Relaxed structures: Co6BGe2

One point defect at a time was put into Co6BGe2: B-on-Ge antisite; Co-on-Ge antisite. The perfect cell has 27 atoms. Its lattice was held, and the atoms relaxed.

Co6BGe2 (P-62m), spin-polarized, relaxed in r2SCAN:
{"group": "P-62m", "cell": {"a": 6.325, "c": 2.765}, "sites": [["B", "1b", 0, 0, 0.5], ["Co", "3f", 0, 0.7601, 0], ["Co", "3g", 0, 0.383, 0.5], ["Ge", "2c", "1/3", "2/3", 0]]}

A neutral B-on-Ge antisite in Co6BGe2 (P-62m), 27-atom cell, spin-polarized, relaxed in r2SCAN:
{"group": "P-6", "cell": {"a": 6.325, "c": 8.294}, "sites": [["B", "1b", 0, 0, 0.5], ["B", "1c", "1/3", "2/3", 0], ["B", "2g", 0, 0, 0.1664], ["Co", "3j", 0.241, 0.0021, 0], ["Co", "3k", 0.3975, 0.3787, 0.5], ["Co", "6l", 0.0005, 0.2374, 0.3334], ["Co", "6l", 0.0403, 0.6209, 0.1537], ["Ge", "1e", "2/3", "1/3", 0], ["Ge", "2h", "1/3", "2/3", 0.3479], ["Ge", "2i", "2/3", "1/3", 0.315]]}

A neutral B-on-Ge antisite in Co6BGe2 (P-62m), 27-atom cell, spin-polarized, relaxed in PBEsol:
{"group": "P-6", "cell": {"a": 6.315, "c": 8.108}, "sites": [["B", "1b", 0, 0, 0.5], ["B", "1c", "1/3", "2/3", 0], ["B", "2g", 0, 0, 0.1649], ["Co", "3j", 0.2432, 0.003, 0], ["Co", "3k", 0.3846, 0.3792, 0.5], ["Co", "6l", 0.0312, 0.6188, 0.1535], ["Co", "6l", 0.2397, 0.0035, 0.3302], ["Ge", "1e", "2/3", "1/3", 0], ["Ge", "2h", "1/3", "2/3", 0.3403], ["Ge", "2i", "2/3", "1/3", 0.3249]]}

A neutral Co-on-Ge antisite in Co6BGe2 (P-62m), 27-atom cell, spin-polarized, relaxed in r2SCAN:
{"group": "P-6", "cell": {"a": 6.325, "c": 8.294}, "sites": [["B", "1b", 0, 0, 0.5], ["B", "2g", 0, 0, 0.1696], ["Co", "1c", "1/3", "2/3", 0], ["Co", "3j", 0.0057, 0.2429, 0], ["Co", "3k", 0.0184, 0.62, 0.5], ["Co", "6l", 0.2413, 0.001, 0.3381], ["Co", "6l", 0.3792, 0.371, 0.1638], ["Ge", "1e", "2/3", "1/3", 0], ["Ge", "2h", "1/3", "2/3", 0.307], ["Ge", "2i", "2/3", "1/3", 0.3392]]}

A neutral Co-on-Ge antisite in Co6BGe2 (P-62m), 27-atom cell, spin-polarized, relaxed in PBEsol:
{"group": "P-6", "cell": {"a": 6.315, "c": 8.108}, "sites": [["B", "1b", 0, 0, 0.5], ["B", "2g", 0, 0, 0.167], ["Co", "1c", "1/3", "2/3", 0], ["Co", "3j", 0.0082, 0.2465, 0], ["Co", "3k", 0.0134, 0.6174, 0.5], ["Co", "6l", 0.24, 0.0018, 0.3356], ["Co", "6l", 0.3804, 0.3749, 0.1609], ["Ge", "1e", "2/3", "1/3", 0], ["Ge", "2h", "1/3", "2/3", 0.3129], ["Ge", "2i", "2/3", "1/3", 0.3377]]}
